Relaxed structures: CeRhPb

Films of CeRhPb with (10-10) faces were cut to different thicknesses. Each has the bulk's composition, and bare surfaces. The in-plane lattice was held at the bulk's, and all atoms relaxed.

CeRhPb (P-62m), spin-polarized, relaxed in PBEsol:
{"group": "P-62m", "cell": {"a": 7.54, "c": 4.011}, "sites": [["Ce", "3f", 0, 0.5888, 0], ["Pb", "3g", 0, 0.2579, 0.5], ["Rh", "1a", 0, 0, 0], ["Rh", "2d", "1/3", "2/3", 0.5]]}

The (10-10) surface of CeRhPb (P-62m), 6.5 Å film, spin-polarized, relaxed in PBEsol:
9
Lattice="4.0109 0 0 0 7.5394 0 0 0 18.3708" pbc="T T F"
Ce 0 5.697 6.629
Pb 2.005 2.794 7.038
Rh 2.005 7.397 7.265
Ce 0 0.857 9.185
Rh 0 3.424 9.185
Pb 2.005 5.409 9.185
Rh 2.005 7.397 11.106
Pb 2.005 2.794 11.333
Ce 0 5.697 11.742

The (10-10) surface of CeRhPb (P-62m), 13.1 Å film, spin-polarized, relaxed in PBEsol:
18
Lattice="4.0109 0 0 0 7.5394 0 0 0 24.9" pbc="T T F"
Ce 0 5.528 6.75
Pb 2.005 2.799 7.109
Rh 2.005 7.432 7.296
Ce 0 0.721 9.092
Rh 0 3.725 9.06
Pb 2.005 5.651 9.357
Pb 2.005 2.775 10.778
Rh 2.005 0.018 11.451
Ce 0 5.278 11.96
Ce 0 1.508 12.94
Rh 2.005 3.788 13.449
Pb 2.005 6.545 14.122
Pb 2.005 1.881 15.543
Ce 0 4.491 15.808
Rh 0 7.494 15.84
Rh 2.005 3.662 17.604
Pb 2.005 6.569 17.791
Ce 0 1.758 18.15
